Relaxed structures: Mo6IrPt

In Mo6IrPt, one Ir atom in 4 was replaced by Fe, Cu or Au. All runs used one cell of 32 atoms, in which the atoms and the lattice relaxed.

Fe substituting for Ir in Mo6IrPt (Pm-3), 1 in 4, spin-polarized, relaxed in r2SCAN (VASP):
{"group": "Im-3", "cell": {"a": 9.952}, "sites": [["Fe", "2a", 0, 0, 0], ["Ir", "6b", 0, 0, 0.5], ["Mo", "24g", 0, 0.1226, 0.2464], ["Mo", "24g", 0, 0.3761, 0.2509], ["Pt", "8c", 0.25, 0.25, 0.25]]}

Fe substituting for Ir in Mo6IrPt (Pm-3), 1 in 4, spin-polarized, relaxed in PBEsol (VASP):
{"group": "Im-3", "cell": {"a": 9.883}, "sites": [["Fe", "2a", 0, 0, 0], ["Ir", "6b", 0, 0, 0.5], ["Mo", "24g", 0, 0.1228, 0.2463], ["Mo", "24g", 0, 0.3756, 0.2507], ["Pt", "8c", 0.25, 0.25, 0.25]]}

Cu substituting for Ir in Mo6IrPt (Pm-3), 1 in 4, relaxed in r2SCAN (VASP):
{"group": "Im-3", "cell": {"a": 9.947}, "sites": [["Cu", "2a", 0, 0, 0], ["Ir", "6b", 0, 0, 0.5], ["Mo", "24g", 0, 0.123, 0.2458], ["Mo", "24g", 0, 0.3762, 0.2508], ["Pt", "8c", 0.25, 0.25, 0.25]]}

Cu substituting for Ir in Mo6IrPt (Pm-3), 1 in 4, relaxed in PBEsol (VASP):
{"group": "Im-3", "cell": {"a": 9.883}, "sites": [["Cu", "2a", 0, 0, 0], ["Ir", "6b", 0, 0, 0.5], ["Mo", "24g", 0, 0.1232, 0.2464], ["Mo", "24g", 0, 0.3757, 0.2508], ["Pt", "8c", 0.25, 0.25, 0.25]]}

Au substituting for Ir in Mo6IrPt (Pm-3), 1 in 4, relaxed in r2SCAN (VASP):
{"group": "Im-3", "cell": {"a": 9.98}, "sites": [["Au", "2a", 0, 0, 0], ["Ir", "6b", 0, 0, 0.5], ["Mo", "24g", 0, 0.1249, 0.2518], ["Mo", "24g", 0, 0.3761, 0.2501], ["Pt", "8c", 0.25, 0.25, 0.25]]}

Au substituting for Ir in Mo6IrPt (Pm-3), 1 in 4, relaxed in PBEsol (VASP):
{"group": "Im-3", "cell": {"a": 9.916}, "sites": [["Au", "2a", 0, 0, 0], ["Ir", "6b", 0, 0, 0.5], ["Mo", "24g", 0, 0.1249, 0.252], ["Mo", "24g", 0, 0.3758, 0.2503], ["Pt", "8c", 0.25, 0.25, 0.25]]}
